Relaxed structures: K2Ti4O9

A uniaxial stress strained K2Ti4O9 along [010]. Positive strain is tensile. The atoms and the rest of the lattice relaxed, so that the only stress is the imposed one.

K2Ti4O9 (C2/m), relaxed in HSE06:
{"group": "C2/m", "cell": {"a": 18.549, "b": 3.764, "c": 12.006, "beta": 106.97}, "sites": [["K", "4i", 0.0205, 0, 0.3331], ["K", "4i", 0.0838, 0, 0.0838], ["O", "4i", 0.0354, 0.5, 0.8785], ["O", "4i", 0.0854, 0.5, 0.6808], ["O", "4i", 0.1234, 0.5, 0.4603], ["O", "4i", 0.1518, 0, 0.8561], ["O", "4i", 0.1629, 0.5, 0.2425], ["O", "4i", 0.1829, 0.5, 0.0274], ["O", "4i", 0.1923, 0, 0.6406], ["O", "4i", 0.2305, 0, 0.4217], ["O", "4i", 0.232, 0.5, 0.7991], ["Ti", "4i", 0.1231, 0.5, 0.8608], ["Ti", "4i", 0.1619, 0.5, 0.6233], ["Ti", "4i", 0.2034, 0.5, 0.3959], ["Ti", "4i", 0.2462, 0.5, 0.1662]]}

K2Ti4O9 (C2/m), relaxed in PBEsol:
{"group": "C2/m", "cell": {"a": 18.341, "b": 3.767, "c": 11.975, "beta": 107.04}, "sites": [["K", "4i", 0.0217, 0, 0.3298], ["K", "4i", 0.0849, 0, 0.0813], ["O", "4i", 0.0322, 0.5, 0.8794], ["O", "4i", 0.0827, 0.5, 0.6805], ["O", "4i", 0.1217, 0.5, 0.4589], ["O", "4i", 0.1493, 0, 0.8549], ["O", "4i", 0.1621, 0.5, 0.2406], ["O", "4i", 0.1833, 0.5, 0.0255], ["O", "4i", 0.1909, 0, 0.6398], ["O", "4i", 0.23, 0, 0.4212], ["O", "4i", 0.2317, 0.5, 0.7986], ["Ti", "4i", 0.1212, 0.5, 0.8598], ["Ti", "4i", 0.1607, 0.5, 0.6226], ["Ti", "4i", 0.2032, 0.5, 0.3955], ["Ti", "4i", 0.2469, 0.5, 0.1664]]}

K2Ti4O9 (C2/m), relaxed in r2SCAN:
{"group": "C2/m", "cell": {"a": 18.351, "b": 3.772, "c": 12.034, "beta": 106.79}, "sites": [["K", "4i", 0.0227, 0, 0.3289], ["K", "4i", 0.0834, 0, 0.0826], ["O", "4i", 0.0322, 0.5, 0.88], ["O", "4i", 0.083, 0.5, 0.6819], ["O", "4i", 0.1217, 0.5, 0.4604], ["O", "4i", 0.1498, 0, 0.8561], ["O", "4i", 0.1616, 0.5, 0.242], ["O", "4i", 0.1826, 0.5, 0.0265], ["O", "4i", 0.1913, 0, 0.6407], ["O", "4i", 0.23, 0, 0.4215], ["O", "4i", 0.2319, 0.5, 0.7993], ["Ti", "4i", 0.1213, 0.5, 0.8611], ["Ti", "4i", 0.1605, 0.5, 0.6233], ["Ti", "4i", 0.2029, 0.5, 0.3957], ["Ti", "4i", 0.2463, 0.5, 0.1661]]}

K2Ti4O9 (C2/m), -2.4% uniaxial strain along [010], relaxed in HSE06:
{"group": "C2/m", "cell": {"a": 18.691, "b": 3.675, "c": 12.088, "beta": 106.59}, "sites": [["K", "4i", 0.0205, 0, 0.3324], ["K", "4i", 0.0811, 0, 0.085], ["O", "4i", 0.0357, 0.5, 0.8787], ["O", "4i", 0.0861, 0.5, 0.6827], ["O", "4i", 0.1231, 0.5, 0.4616], ["O", "4i", 0.1543, 0, 0.8578], ["O", "4i", 0.1618, 0.5, 0.2437], ["O", "4i", 0.1807, 0.5, 0.0286], ["O", "4i", 0.1938, 0, 0.6416], ["O", "4i", 0.2312, 0, 0.4231], ["O", "4i", 0.2325, 0.5, 0.7979], ["Ti", "4i", 0.1232, 0.5, 0.8621], ["Ti", "4i", 0.1614, 0.5, 0.6236], ["Ti", "4i", 0.202, 0.5, 0.396], ["Ti", "4i", 0.2434, 0.5, 0.1656]]}

K2Ti4O9 (C2/m), -2.4% uniaxial strain along [010], relaxed in PBEsol:
{"group": "C2/m", "cell": {"a": 18.505, "b": 3.677, "c": 12.056, "beta": 106.65}, "sites": [["K", "4i", 0.0215, 0, 0.3291], ["K", "4i", 0.082, 0, 0.0825], ["O", "4i", 0.0327, 0.5, 0.8795], ["O", "4i", 0.0836, 0.5, 0.6823], ["O", "4i", 0.1214, 0.5, 0.4601], ["O", "4i", 0.1521, 0, 0.8566], ["O", "4i", 0.161, 0.5, 0.2418], ["O", "4i", 0.181, 0.5, 0.0266], ["O", "4i", 0.1926, 0, 0.6408], ["O", "4i", 0.231, 0, 0.4227], ["O", "4i", 0.232, 0.5, 0.7972], ["Ti", "4i", 0.1215, 0.5, 0.861], ["Ti", "4i", 0.1601, 0.5, 0.6227], ["Ti", "4i", 0.2018, 0.5, 0.3955], ["Ti", "4i", 0.2441, 0.5, 0.1657]]}

K2Ti4O9 (C2/m), -2.4% uniaxial strain along [010], relaxed in r2SCAN:
{"group": "C2/m", "cell": {"a": 18.526, "b": 3.682, "c": 12.115, "beta": 106.42}, "sites": [["K", "4i", 0.0225, 0, 0.3281], ["K", "4i", 0.0808, 0, 0.0834], ["O", "4i", 0.0328, 0.5, 0.88], ["O", "4i", 0.0839, 0.5, 0.6837], ["O", "4i", 0.1215, 0.5, 0.4615], ["O", "4i", 0.1526, 0, 0.8577], ["O", "4i", 0.1605, 0.5, 0.243], ["O", "4i", 0.1805, 0.5, 0.0276], ["O", "4i", 0.193, 0, 0.6416], ["O", "4i", 0.2308, 0, 0.4229], ["O", "4i", 0.2323, 0.5, 0.7979], ["Ti", "4i", 0.1216, 0.5, 0.8621], ["Ti", "4i", 0.16, 0.5, 0.6233], ["Ti", "4i", 0.2016, 0.5, 0.3957], ["Ti", "4i", 0.2435, 0.5, 0.1654]]}

K2Ti4O9 (C2/m), -1.2% uniaxial strain along [010], relaxed in HSE06:
{"group": "C2/m", "cell": {"a": 18.618, "b": 3.72, "c": 12.046, "beta": 106.78}, "sites": [["K", "4i", 0.0205, 0, 0.3327], ["K", "4i", 0.0825, 0, 0.0844], ["O", "4i", 0.0356, 0.5, 0.8786], ["O", "4i", 0.0858, 0.5, 0.6817], ["O", "4i", 0.1233, 0.5, 0.4609], ["O", "4i", 0.153, 0, 0.8569], ["O", "4i", 0.1624, 0.5, 0.2431], ["O", "4i", 0.1819, 0.5, 0.028], ["O", "4i", 0.1931, 0, 0.6411], ["O", "4i", 0.2308, 0, 0.4223], ["O", "4i", 0.2323, 0.5, 0.7986], ["Ti", "4i", 0.1231, 0.5, 0.8614], ["Ti", "4i", 0.1617, 0.5, 0.6235], ["Ti", "4i", 0.2027, 0.5, 0.3959], ["Ti", "4i", 0.2448, 0.5, 0.1659]]}

K2Ti4O9 (C2/m), -1.2% uniaxial strain along [010], relaxed in PBEsol:
{"group": "C2/m", "cell": {"a": 18.425, "b": 3.722, "c": 12.014, "beta": 106.85}, "sites": [["K", "4i", 0.0216, 0, 0.3293], ["K", "4i", 0.0835, 0, 0.0818], ["O", "4i", 0.0325, 0.5, 0.8795], ["O", "4i", 0.0831, 0.5, 0.6813], ["O", "4i", 0.1216, 0.5, 0.4594], ["O", "4i", 0.1507, 0, 0.8557], ["O", "4i", 0.1616, 0.5, 0.2412], ["O", "4i", 0.1822, 0.5, 0.026], ["O", "4i", 0.1917, 0, 0.6403], ["O", "4i", 0.2305, 0, 0.4219], ["O", "4i", 0.2318, 0.5, 0.798], ["Ti", "4i", 0.1214, 0.5, 0.8604], ["Ti", "4i", 0.1604, 0.5, 0.6226], ["Ti", "4i", 0.2026, 0.5, 0.3954], ["Ti", "4i", 0.2455, 0.5, 0.1661]]}

K2Ti4O9 (C2/m), -1.2% uniaxial strain along [010], relaxed in r2SCAN:
{"group": "C2/m", "cell": {"a": 18.437, "b": 3.727, "c": 12.073, "beta": 106.6}, "sites": [["K", "4i", 0.0226, 0, 0.3285], ["K", "4i", 0.0821, 0, 0.0829], ["O", "4i", 0.0325, 0.5, 0.88], ["O", "4i", 0.0834, 0.5, 0.6828], ["O", "4i", 0.1216, 0.5, 0.4609], ["O", "4i", 0.1512, 0, 0.8568], ["O", "4i", 0.1611, 0.5, 0.2425], ["O", "4i", 0.1816, 0.5, 0.0271], ["O", "4i", 0.1921, 0, 0.6412], ["O", "4i", 0.2304, 0, 0.4222], ["O", "4i", 0.2321, 0.5, 0.7986], ["Ti", "4i", 0.1214, 0.5, 0.8615], ["Ti", "4i", 0.1602, 0.5, 0.6233], ["Ti", "4i", 0.2023, 0.5, 0.3957], ["Ti", "4i", 0.245, 0.5, 0.1657]]}

K2Ti4O9 (C2/m), +1.2% uniaxial strain along [010], relaxed in HSE06:
{"group": "C2/m", "cell": {"a": 18.49, "b": 3.81, "c": 11.967, "beta": 107.2}, "sites": [["K", "4i", 0.0205, 0, 0.3336], ["K", "4i", 0.0853, 0, 0.0832], ["O", "4i", 0.0353, 0.5, 0.8782], ["O", "4i", 0.0851, 0.5, 0.6797], ["O", "4i", 0.1236, 0.5, 0.4596], ["O", "4i", 0.1507, 0, 0.8553], ["O", "4i", 0.1635, 0.5, 0.2419], ["O", "4i", 0.1839, 0.5, 0.0268], ["O", "4i", 0.1916, 0, 0.6401], ["O", "4i", 0.2301, 0, 0.421], ["O", "4i", 0.2318, 0.5, 0.7996], ["Ti", "4i", 0.123, 0.5, 0.8602], ["Ti", "4i", 0.1622, 0.5, 0.6232], ["Ti", "4i", 0.204, 0.5, 0.3958], ["Ti", "4i", 0.2474, 0.5, 0.1665]]}

K2Ti4O9 (C2/m), +1.2% uniaxial strain along [010], relaxed in PBEsol:
{"group": "C2/m", "cell": {"a": 18.281, "b": 3.812, "c": 11.937, "beta": 107.3}, "sites": [["K", "4i", 0.0216, 0, 0.3303], ["K", "4i", 0.0863, 0, 0.0807], ["O", "4i", 0.0321, 0.5, 0.8791], ["O", "4i", 0.0823, 0.5, 0.6793], ["O", "4i", 0.1218, 0.5, 0.4581], ["O", "4i", 0.1481, 0, 0.854], ["O", "4i", 0.1627, 0.5, 0.24], ["O", "4i", 0.1843, 0.5, 0.0249], ["O", "4i", 0.19, 0, 0.6392], ["O", "4i", 0.2296, 0, 0.4204], ["O", "4i", 0.2316, 0.5, 0.7992], ["Ti", "4i", 0.1212, 0.5, 0.8591], ["Ti", "4i", 0.161, 0.5, 0.6224], ["Ti", "4i", 0.2039, 0.5, 0.3954], ["Ti", "4i", 0.2482, 0.5, 0.1668]]}

K2Ti4O9 (C2/m), +1.2% uniaxial strain along [010], relaxed in r2SCAN:
{"group": "C2/m", "cell": {"a": 18.274, "b": 3.817, "c": 11.996, "beta": 106.98}, "sites": [["K", "4i", 0.0228, 0, 0.3296], ["K", "4i", 0.0847, 0, 0.0822], ["O", "4i", 0.0319, 0.5, 0.8798], ["O", "4i", 0.0825, 0.5, 0.6811], ["O", "4i", 0.1217, 0.5, 0.4598], ["O", "4i", 0.1486, 0, 0.8554], ["O", "4i", 0.1621, 0.5, 0.2415], ["O", "4i", 0.1835, 0.5, 0.026], ["O", "4i", 0.1905, 0, 0.6402], ["O", "4i", 0.2296, 0, 0.4208], ["O", "4i", 0.2317, 0.5, 0.7998], ["Ti", "4i", 0.1211, 0.5, 0.8605], ["Ti", "4i", 0.1607, 0.5, 0.6232], ["Ti", "4i", 0.2036, 0.5, 0.3957], ["Ti", "4i", 0.2476, 0.5, 0.1664]]}

K2Ti4O9 (C2/m), +2.4% uniaxial strain along [010], relaxed in HSE06:
{"group": "C2/m", "cell": {"a": 18.434, "b": 3.855, "c": 11.93, "beta": 107.43}, "sites": [["K", "4i", 0.0205, 0, 0.3341], ["K", "4i", 0.0867, 0, 0.0826], ["O", "4i", 0.0352, 0.5, 0.8779], ["O", "4i", 0.0847, 0.5, 0.6787], ["O", "4i", 0.1237, 0.5, 0.4589], ["O", "4i", 0.1497, 0, 0.8545], ["O", "4i", 0.164, 0.5, 0.2413], ["O", "4i", 0.1848, 0.5, 0.0262], ["O", "4i", 0.191, 0, 0.6396], ["O", "4i", 0.2299, 0, 0.4204], ["O", "4i", 0.2316, 0.5, 0.8], ["Ti", "4i", 0.1229, 0.5, 0.8595], ["Ti", "4i", 0.1625, 0.5, 0.6231], ["Ti", "4i", 0.2046, 0.5, 0.3958], ["Ti", "4i", 0.2486, 0.5, 0.1668]]}

K2Ti4O9 (C2/m), +2.4% uniaxial strain along [010], relaxed in PBEsol:
{"group": "C2/m", "cell": {"a": 18.21, "b": 3.858, "c": 11.902, "beta": 107.52}, "sites": [["K", "4i", 0.0217, 0, 0.3308], ["K", "4i", 0.0877, 0, 0.0802], ["O", "4i", 0.0319, 0.5, 0.8788], ["O", "4i", 0.0819, 0.5, 0.6784], ["O", "4i", 0.1219, 0.5, 0.4575], ["O", "4i", 0.1469, 0, 0.8533], ["O", "4i", 0.1632, 0.5, 0.2395], ["O", "4i", 0.1852, 0.5, 0.0244], ["O", "4i", 0.1892, 0, 0.6386], ["O", "4i", 0.2292, 0, 0.4197], ["O", "4i", 0.2315, 0.5, 0.7997], ["Ti", "4i", 0.1211, 0.5, 0.8585], ["Ti", "4i", 0.1612, 0.5, 0.6224], ["Ti", "4i", 0.2045, 0.5, 0.3955], ["Ti", "4i", 0.2494, 0.5, 0.1672]]}

K2Ti4O9 (C2/m), +2.4% uniaxial strain along [010], relaxed in r2SCAN:
{"group": "C2/m", "cell": {"a": 18.201, "b": 3.863, "c": 11.96, "beta": 107.19}, "sites": [["K", "4i", 0.0228, 0, 0.3302], ["K", "4i", 0.086, 0, 0.0818], ["O", "4i", 0.0316, 0.5, 0.8797], ["O", "4i", 0.0821, 0.5, 0.6802], ["O", "4i", 0.1218, 0.5, 0.4593], ["O", "4i", 0.1475, 0, 0.8547], ["O", "4i", 0.1626, 0.5, 0.241], ["O", "4i", 0.1843, 0.5, 0.0256], ["O", "4i", 0.1897, 0, 0.6397], ["O", "4i", 0.2292, 0, 0.4201], ["O", "4i", 0.2315, 0.5, 0.8002], ["Ti", "4i", 0.1209, 0.5, 0.86], ["Ti", "4i", 0.1609, 0.5, 0.6232], ["Ti", "4i", 0.2042, 0.5, 0.3958], ["Ti", "4i", 0.2488, 0.5, 0.1668]]}

K2Ti4O9 (C2/m), +2.4% uniaxial strain along [010], other dimensions held, relaxed in HSE06:
{"group": "C2/m", "cell": {"a": 18.55, "b": 3.855, "c": 12.006, "beta": 106.98}, "sites": [["K", "4i", 0.0192, 0, 0.3338], ["K", "4i", 0.087, 0, 0.0827], ["O", "4i", 0.0373, 0.5, 0.8789], ["O", "4i", 0.0868, 0.5, 0.6813], ["O", "4i", 0.1246, 0.5, 0.4612], ["O", "4i", 0.1516, 0, 0.856], ["O", "4i", 0.164, 0.5, 0.2432], ["O", "4i", 0.1846, 0.5, 0.0278], ["O", "4i", 0.192, 0, 0.6406], ["O", "4i", 0.23, 0, 0.421], ["O", "4i", 0.2324, 0.5, 0.8001], ["Ti", "4i", 0.1247, 0.5, 0.861], ["Ti", "4i", 0.1636, 0.5, 0.6241], ["Ti", "4i", 0.2045, 0.5, 0.3964], ["Ti", "4i", 0.2477, 0.5, 0.1671]]}

K2Ti4O9 (C2/m), +2.4% uniaxial strain along [010], other dimensions held, relaxed in PBEsol:
{"group": "C2/m", "cell": {"a": 18.342, "b": 3.858, "c": 11.975, "beta": 107.05}, "sites": [["K", "4i", 0.0203, 0, 0.3308], ["K", "4i", 0.088, 0, 0.0803], ["O", "4i", 0.0342, 0.5, 0.88], ["O", "4i", 0.0841, 0.5, 0.681], ["O", "4i", 0.1229, 0.5, 0.4599], ["O", "4i", 0.149, 0, 0.8549], ["O", "4i", 0.1633, 0.5, 0.2414], ["O", "4i", 0.185, 0.5, 0.0259], ["O", "4i", 0.1904, 0, 0.6396], ["O", "4i", 0.2294, 0, 0.4204], ["O", "4i", 0.2323, 0.5, 0.7998], ["Ti", "4i", 0.1229, 0.5, 0.8601], ["Ti", "4i", 0.1624, 0.5, 0.6235], ["Ti", "4i", 0.2045, 0.5, 0.3962], ["Ti", "4i", 0.2485, 0.5, 0.1674]]}

K2Ti4O9 (C2/m), +2.4% uniaxial strain along [010], other dimensions held, relaxed in r2SCAN:
{"group": "C2/m", "cell": {"a": 18.354, "b": 3.863, "c": 12.034, "beta": 106.79}, "sites": [["K", "4i", 0.0214, 0, 0.3304], ["K", "4i", 0.0862, 0, 0.0821], ["O", "4i", 0.0339, 0.5, 0.8804], ["O", "4i", 0.0844, 0.5, 0.6825], ["O", "4i", 0.1229, 0.5, 0.4614], ["O", "4i", 0.1496, 0, 0.8562], ["O", "4i", 0.1628, 0.5, 0.2427], ["O", "4i", 0.1842, 0.5, 0.0269], ["O", "4i", 0.1909, 0, 0.6407], ["O", "4i", 0.2294, 0, 0.4207], ["O", "4i", 0.2324, 0.5, 0.8003], ["Ti", "4i", 0.1227, 0.5, 0.8613], ["Ti", "4i", 0.1622, 0.5, 0.6242], ["Ti", "4i", 0.2041, 0.5, 0.3964], ["Ti", "4i", 0.2479, 0.5, 0.1669]]}
